Orthorhombic NaTlNi2O3 from first principles

The starting structure is that of Na2Mn2O3 (P212121), with Mn replaced by Ni, and the Na on one of its sites replaced by Tl.

VASP relaxed the atoms and the lattice in PBE+U, with PBE PAW potentials (O, Na_pv, Ni_pv, Tl_d), a 520 eV cutoff, Gaussian smearing of 0.05 eV, U = 6.2 eV on Ni d and 4×4×3 k-points along the computed cell's own vectors. r2SCAN was run once at that geometry, with no U, from the same starting spins. The spins are collinear and spin–orbit coupling is left out, so no moment has an orbital part. An atom's moment is the part within a sphere round it, so the atoms' moments needn't add up to the cell's. In a test, such moments on V to Ni lay typically 0.2 to 0.4 μB from measured ordered moments. In a test, a search of spin orders like the one below ended with antiparallel spins for three in four known antiferromagnets, and with parallel ones for seven in eight ferromagnets.

Computing times, on virtual CPUs of a shared Intel Xeon server
Method | k-points | Work | Runs | Total CPU time
PBE+U (VASP) | 4×4×3 | 1 cell of 28 atoms, relaxed | 7 | 16 h
r2SCAN (VASP) | 4×4×3 | 1 cell of 28 atoms, fixed geometry | 1 | 3.6 h
A total includes any relaxation, mostly from another method's geometry, and further runs for band edges, spin states, other properties or references, whose cells and meshes can differ.

The atoms moved far, or the cell changed much in shape, as it relaxed. So its bonds may not be those of the starting structure. The PBE+U formation energy is against the pure elements, each relaxed by the same method but with no U on Ni. It includes the fitted corrections of Wang et al. (2021) that the Materials Project uses: −0.687 eV for each O and −2.541 eV for each Ni. In a test on known compounds, such values lay typically 0.05 eV per atom from measured enthalpies, and over 0.18 in one case of ten. It doesn't show whether the crystal is stable against other compounds.

The crystal is orthorhombic (P212121). Its 28-atom cell in POSCAR format:
NaTlNi2O3
1.0
6.3792 0 0
0 6.3711 0
0 0 9.3694
O Na Ni Tl
12 4 8 4
Direct
0.9432 0.5499 0.793
0.4432 0.9501 0.207
0.5568 0.4501 0.293
0.0568 0.0499 0.707
0.4848 0.4695 0.6934
0.0152 0.5305 0.1934
0.9848 0.0305 0.3066
0.7357 0.7682 0.532
0.2643 0.2682 0.968
0.2357 0.7318 0.468
0.5152 0.9695 0.8066
0.7643 0.2318 0.032
0.2572 0.2636 0.2312
0.2428 0.7364 0.7312
0.7572 0.2364 0.7688
0.7428 0.7636 0.2688
0.4998 0.5479 0.487
0.5002 0.0479 0.013
0.0002 0.4521 0.987
0.9998 0.9521 0.513
0.1899 0.7827 0.2561
0.6899 0.7173 0.7439
0.3101 0.2173 0.7561
0.8101 0.2827 0.2439
0.9851 0.4473 0.5239
0.5149 0.5527 0.0239
0.0149 0.9473 0.9761
0.4851 0.0527 0.4761

Spin moments in μB, in the same order of atoms:
PBE+U: 0.01 −0.01 0.01 −0.01 0.00 0.00 0.00 −0.04 0.04 0.04 0.00 −0.04 0.00 0.00 0.00 0.00 1.75 −1.75 1.75 −1.75 1.76 −1.76 1.76 −1.76 −0.01 −0.01 0.01 0.01
r2SCAN: 0.02 −0.02 0.02 −0.02 0.00 0.00 0.00 −0.07 0.07 0.07 0.00 −0.07 0.00 0.00 0.00 0.00 1.56 −1.56 1.56 −1.56 1.58 −1.58 1.58 −1.58 −0.01 −0.01 0.01 0.01

Net spin moment of the 28-atom cell: PBE+U gives 0.00 μB, r2SCAN gives 0.00 μB
Formation energy: PBE+U gives −1.055 eV/atom
Volume: PBE+U gives 13.60 Å³ per atom

In PBE+U the state given has antiparallel spins that cancel, and a gap at the computed k-points. Its spins started with sizes of 3 μB on Ni. The crystal was first relaxed from a start with parallel spins, and two other patterns of signs were then tried at that geometry. The lower lay 16 meV per atom of Ni below the first state, so it was relaxed in its turn and is the one given. The first had parallel spins, with a net moment of 16.00 μB for this cell. An order that wasn't tried may lie lower. The relaxation kept the symmetry of the atoms and their starting spins. Any distortions of under 0.02 Å were then averaged out.